Relaxed structures: Zr6CN5

Films of Zr6CN5 with (100) faces were cut to different thicknesses. Each has the bulk's composition, and bare surfaces. Indices refer to the conventional cell of the ordered crystal (C2/m). On the cubic axes of the simpler crystal in which C and N aren't told apart, (100) is of the type {110}. The in-plane lattice was held at the bulk's, and all atoms relaxed.

Zr6CN5 (C2/m), relaxed in PBE (Quantum ESPRESSO):
{"group": "C2/m", "cell": {"a": 10.329, "b": 4.62, "c": 6.534, "beta": 108.43}, "sites": [["C", "2b", 0, 0.5, 0], ["N", "2d", 0, 0.5, 0.5], ["N", "4i", 0.1661, 0, 0.3348], ["N", "4i", 0.1662, 0, 0.831], ["Zr", "2a", 0, 0, 0], ["Zr", "2c", 0, 0, 0.5], ["Zr", "4i", 0.1641, 0.5, 0.3307], ["Zr", "4i", 0.166, 0.5, 0.835]]}

The (100) surface of Zr6CN5 (C2/m), 4.9 Å film, relaxed in PBE (Quantum ESPRESSO):
12
Lattice="4.62 0 0 0 6.5344 0 0 0 16.259" pbc="T T F"
Zr 0 0.022 6.626
N 2.31 0.01 6.569
Zr 0 3.252 6.626
N 2.31 3.264 6.569
N 0 1.637 8.129
Zr 2.31 1.637 8.129
C 0 4.904 8.129
Zr 2.31 4.904 8.129
Zr 0 0.022 9.633
Zr 0 3.252 9.633
N 2.31 0.01 9.69
N 2.31 3.264 9.69

The (100) surface of Zr6CN5 (C2/m), 9.8 Å film, relaxed in PBE (Quantum ESPRESSO):
24
Lattice="4.62 0 0 0 6.5344 0 0 0 21.1594" pbc="T T F"
Zr 0 0.028 6.625
N 2.31 0.018 6.585
Zr 0 3.25 6.625
N 2.31 3.26 6.582
Zr 2.31 1.64 8.044
Zr 2.31 4.905 8.045
N 0 1.639 8.104
C 0 4.906 8.084
Zr 0 3.284 9.739
Zr 0 6.528 9.735
N 2.31 0.01 9.763
N 2.31 3.267 9.769
N 0 1.634 11.397
Zr 2.31 1.651 11.424
N 0 4.912 11.391
Zr 2.31 4.894 11.42
Zr 0 0.004 13.116
N 2.31 0.006 13.056
Zr 0 3.273 13.115
C 2.31 3.273 13.075
Zr 2.31 1.617 14.535
Zr 2.31 4.929 14.535
N 0 1.626 14.575
N 0 4.919 14.578

The (100) surface of Zr6CN5 (C2/m), 14.7 Å film, relaxed in PBE (Quantum ESPRESSO):
36
Lattice="4.62 0 0 0 6.5344 0 0 0 26.0597" pbc="T T F"
Zr 0 0.027 6.63
N 2.31 0.021 6.592
Zr 0 3.252 6.635
N 2.31 3.26 6.593
Zr 2.31 1.643 8.047
Zr 2.31 4.906 8.044
N 0 1.639 8.099
C 0 4.908 8.08
Zr 0 3.286 9.746
Zr 0 6.529 9.739
N 2.31 0.013 9.764
N 2.31 3.267 9.771
N 0 1.632 11.408
Zr 2.31 1.646 11.427
N 0 4.917 11.402
Zr 2.31 4.9 11.419
Zr 0 0.007 13.03
N 2.31 0.007 13.03
Zr 0 3.274 13.03
C 2.31 3.274 13.03
Zr 2.31 1.649 14.641
Zr 2.31 4.902 14.633
N 0 1.632 14.658
N 0 4.917 14.652
Zr 0 0.02 16.321
N 2.31 0.002 16.296
Zr 0 3.263 16.313
N 2.31 3.282 16.289
C 0 1.64 17.98
Zr 2.31 1.643 18.016
N 0 4.91 17.961
Zr 2.31 4.906 18.013
Zr 0 3.297 19.425
Zr 0 6.522 19.429
N 2.31 3.288 19.467
N 2.31 6.528 19.467
